Relaxed structures: Sc4Si3

In Sc4Si3, one Si atom in 12 was replaced by C, Ge or As. All runs used one cell of 28 atoms, in which the atoms and the lattice relaxed.

Sc4Si3 (I-43d), relaxed in r2SCAN+SOC:
{"group": "I-43d", "cell": {"a": 8.189}, "sites": [["Sc", "16c", 0.0691, 0.4309, 0.5691], ["Si", "12b", 0, 0.25, 0.875]]}

Sc4Si3 (I-43d), relaxed in HSE06:
{"group": "I-43d", "cell": {"a": 8.18}, "sites": [["Sc", "16c", 0.0689, 0.4311, 0.5689], ["Si", "12b", 0, 0.25, 0.875]]}

C substituting for Si in Sc4Si3 (I-43d), 1 in 12, relaxed in r2SCAN:
{"group": "P-4", "cell": {"a": 8.077, "c": 8.213}, "sites": [["C", "1a", 0, 0, 0], ["Sc", "4h", 0.0581, 0.7149, 0.9493], ["Sc", "4h", 0.0677, 0.8196, 0.3064], ["Sc", "4h", 0.1808, 0.4297, 0.5553], ["Sc", "4h", 0.3197, 0.4258, 0.1922], ["Si", "1d", 0.5, 0.5, 0.5], ["Si", "2g", 0, 0.5, 0.2466], ["Si", "4h", 0.122, 0.7496, 0.6257], ["Si", "4h", 0.2503, 0.3749, 0.8744]]}

C substituting for Si in Sc4Si3 (I-43d), 1 in 12, relaxed in PBEsol:
{"group": "P-4", "cell": {"a": 7.987, "c": 8.113}, "sites": [["C", "1a", 0, 0, 0], ["Sc", "4h", 0.0605, 0.7138, 0.9489], ["Sc", "4h", 0.0683, 0.8212, 0.303], ["Sc", "4h", 0.1801, 0.4287, 0.554], ["Sc", "4h", 0.3206, 0.4263, 0.1933], ["Si", "1d", 0.5, 0.5, 0.5], ["Si", "2g", 0, 0.5, 0.2447], ["Si", "4h", 0.1226, 0.7494, 0.624], ["Si", "4h", 0.2492, 0.3778, 0.8746]]}

C substituting for Si in Sc4Si3 (I-43d), 1 in 12, relaxed in r2SCAN+SOC:
{"group": "P-4", "cell": {"a": 8.077, "c": 8.213}, "sites": [["C", "1a", 0, 0, 0], ["Sc", "4h", 0.0581, 0.7149, 0.9493], ["Sc", "4h", 0.0677, 0.8196, 0.3064], ["Sc", "4h", 0.1808, 0.4297, 0.5553], ["Sc", "4h", 0.3197, 0.4258, 0.1922], ["Si", "1d", 0.5, 0.5, 0.5], ["Si", "2g", 0, 0.5, 0.2466], ["Si", "4h", 0.122, 0.7496, 0.6257], ["Si", "4h", 0.2503, 0.3749, 0.8744]]}

C substituting for Si in Sc4Si3 (I-43d), 1 in 12, relaxed in HSE06:
{"group": "P-4", "cell": {"a": 8.066, "c": 8.21}, "sites": [["C", "1a", 0, 0, 0], ["Sc", "4h", 0.0577, 0.7148, 0.9492], ["Sc", "4h", 0.0675, 0.8194, 0.3069], ["Sc", "4h", 0.1811, 0.43, 0.5553], ["Sc", "4h", 0.3195, 0.4258, 0.1919], ["Si", "1d", 0.5, 0.5, 0.5], ["Si", "2g", 0, 0.5, 0.2465], ["Si", "4h", 0.1219, 0.7495, 0.6257], ["Si", "4h", 0.2502, 0.3752, 0.8741]]}

Ge substituting for Si in Sc4Si3 (I-43d), 1 in 12, relaxed in r2SCAN:
{"group": "P-4", "cell": {"a": 8.194, "c": 8.197}, "sites": [["Ge", "1a", 0, 0, 0], ["Sc", "4h", 0.0691, 0.8185, 0.3072], ["Sc", "4h", 0.0694, 0.68, 0.944], ["Sc", "4h", 0.181, 0.431, 0.5559], ["Sc", "4h", 0.3191, 0.431, 0.194], ["Si", "1d", 0.5, 0.5, 0.5], ["Si", "2g", 0, 0.5, 0.2499], ["Si", "4h", 0.1251, 0.7498, 0.6252], ["Si", "4h", 0.25, 0.3751, 0.8749]]}

Ge substituting for Si in Sc4Si3 (I-43d), 1 in 12, relaxed in PBEsol:
{"group": "P-4", "cell": {"a": 8.102, "c": 8.105}, "sites": [["Ge", "1a", 0, 0, 0], ["Sc", "4h", 0.0699, 0.8192, 0.3066], ["Sc", "4h", 0.0702, 0.679, 0.9448], ["Sc", "4h", 0.1802, 0.4302, 0.5551], ["Sc", "4h", 0.3198, 0.4302, 0.1948], ["Si", "1d", 0.5, 0.5, 0.5], ["Si", "2g", 0, 0.5, 0.25], ["Si", "4h", 0.1251, 0.7498, 0.6254], ["Si", "4h", 0.25, 0.375, 0.8749]]}

Ge substituting for Si in Sc4Si3 (I-43d), 1 in 12, relaxed in r2SCAN+SOC:
{"group": "P-4", "cell": {"a": 8.193, "c": 8.197}, "sites": [["Ge", "1a", 0, 0, 0], ["Sc", "4h", 0.0691, 0.8185, 0.3072], ["Sc", "4h", 0.0694, 0.68, 0.944], ["Sc", "4h", 0.181, 0.431, 0.5559], ["Sc", "4h", 0.3191, 0.431, 0.194], ["Si", "1d", 0.5, 0.5, 0.5], ["Si", "2g", 0, 0.5, 0.2499], ["Si", "4h", 0.1251, 0.7498, 0.6252], ["Si", "4h", 0.25, 0.3751, 0.8749]]}

Ge substituting for Si in Sc4Si3 (I-43d), 1 in 12, relaxed in HSE06:
{"group": "P-4", "cell": {"a": 8.186, "c": 8.187}, "sites": [["Ge", "1a", 0, 0, 0], ["Sc", "4h", 0.069, 0.8183, 0.3074], ["Sc", "4h", 0.0694, 0.6799, 0.9439], ["Sc", "4h", 0.1812, 0.4312, 0.5561], ["Sc", "4h", 0.3189, 0.4312, 0.1938], ["Si", "1d", 0.5, 0.5, 0.5], ["Si", "2g", 0, 0.5, 0.25], ["Si", "4h", 0.1251, 0.7498, 0.6253], ["Si", "4h", 0.25, 0.375, 0.8749]]}

As substituting for Si in Sc4Si3 (I-43d), 1 in 12, relaxed in r2SCAN:
{"group": "P-4", "cell": {"a": 8.182, "c": 8.191}, "sites": [["As", "1a", 0, 0, 0], ["Sc", "4h", 0.0693, 0.6799, 0.9438], ["Sc", "4h", 0.0695, 0.8181, 0.308], ["Sc", "4h", 0.1807, 0.4309, 0.5554], ["Sc", "4h", 0.3195, 0.4304, 0.194], ["Si", "1d", 0.5, 0.5, 0.5], ["Si", "2g", 0, 0.5, 0.2493], ["Si", "4h", 0.125, 0.7502, 0.6259], ["Si", "4h", 0.2497, 0.3751, 0.875]]}

As substituting for Si in Sc4Si3 (I-43d), 1 in 12, relaxed in PBEsol:
{"group": "P-4", "cell": {"a": 8.091, "c": 8.098}, "sites": [["As", "1a", 0, 0, 0], ["Sc", "4h", 0.0699, 0.6796, 0.9444], ["Sc", "4h", 0.0702, 0.8191, 0.3065], ["Sc", "4h", 0.1799, 0.43, 0.5545], ["Sc", "4h", 0.3203, 0.4296, 0.1947], ["Si", "1d", 0.5, 0.5, 0.5], ["Si", "2g", 0, 0.5, 0.2491], ["Si", "4h", 0.1251, 0.7501, 0.6256], ["Si", "4h", 0.2498, 0.3754, 0.8749]]}

As substituting for Si in Sc4Si3 (I-43d), 1 in 12, relaxed in r2SCAN+SOC:
{"group": "P-4", "cell": {"a": 8.182, "c": 8.19}, "sites": [["As", "1a", 0, 0, 0], ["Sc", "4h", 0.0693, 0.6799, 0.9438], ["Sc", "4h", 0.0695, 0.8181, 0.308], ["Sc", "4h", 0.1807, 0.4309, 0.5554], ["Sc", "4h", 0.3195, 0.4304, 0.1941], ["Si", "1d", 0.5, 0.5, 0.5], ["Si", "2g", 0, 0.5, 0.2493], ["Si", "4h", 0.125, 0.7502, 0.6259], ["Si", "4h", 0.2497, 0.3751, 0.875]]}

As substituting for Si in Sc4Si3 (I-43d), 1 in 12, relaxed in HSE06:
{"group": "P-4", "cell": {"a": 8.172, "c": 8.18}, "sites": [["As", "1a", 0, 0, 0], ["Sc", "4h", 0.0691, 0.6797, 0.9436], ["Sc", "4h", 0.0695, 0.8179, 0.3085], ["Sc", "4h", 0.1809, 0.4311, 0.5556], ["Sc", "4h", 0.3193, 0.4304, 0.1938], ["Si", "1d", 0.5, 0.5, 0.5], ["Si", "2g", 0, 0.5, 0.2493], ["Si", "4h", 0.125, 0.7502, 0.6261], ["Si", "4h", 0.2497, 0.3748, 0.875]]}
